Tetragonal Cs2SnGeCl6 from first principles

This crystal was modelled from Rb2SnGeI6 (P4/mmm; itself made from RbGeI3 by substitution) by replacing I by Cl, then replacing Rb by Cs.

VASP relaxed the cell in PBEsol, with PBE PAW potentials (Cl, Ge_d, Sn_d, Cs_sv), a 500 eV cutoff, Gaussian smearing of 0.02 eV. That geometry also served for the hybrid HSE06@PBE (GPAW). A copy was also relaxed with the machine-learned potential PET-MAD-S 1.6.

Computing times, on virtual CPUs of a shared server
Method | k-points | One run
PBEsol (VASP) | 5×5×2 | not given
HSE06@PBE (GPAW) | 3×3×1 | 62 s on 2 CPUs
PET-MAD-S 1.6 | n/a | under 1 s on 1 CPU
One run is the wall time to compute the 10-atom cell from scratch, at fixed geometry with those k-points, plus any analysis of its bands, orbitals and charges, which differs between methods.

A machine-learned potential finds that this structure, once disturbed, distorts and gains at least 26 meV per atom.

data_Cs2SnGeCl6
_symmetry_space_group_name_H-M 'P4/mmm'
_symmetry_Int_Tables_number 123
_cell_length_a 5.372
_cell_length_b 5.372
_cell_length_c 10.737
_cell_angle_alpha 90
_cell_angle_beta 90
_cell_angle_gamma 90
loop_
_atom_site_label
_atom_site_fract_x
_atom_site_fract_y
_atom_site_fract_z
Ge1 0 0 0
Cs1 0.5 0.5 0.2401
Sn1 0 0 0.5
Cl1 0 0 0.2407
Cl2 0 0.5 0
Cl3 0 0.5 0.5

Sn has 6 Cl at 2.69 to 2.78 Å; Ge has 6 Cl at 2.58 to 2.69 Å.

Band gap (eV): PBEsol gives 0.21, HSE06@PBE gives 0.71
Formation energy (eV/atom): PBEsol gives −1.430, PET-MAD-S 1.6 gives −1.578
Volume per atom (Å³): PBEsol gives 30.99, PET-MAD-S 1.6 gives 32.05
Bulk modulus (GPa): PET-MAD-S 1.6 gives 26

The PBEsol gap is so narrow that the bands may be crossed or inverted.

At 0 K, PET-MAD-S 1.6 finds it unstable, with imaginary vibration at the zone centre (down to 163i cm⁻¹).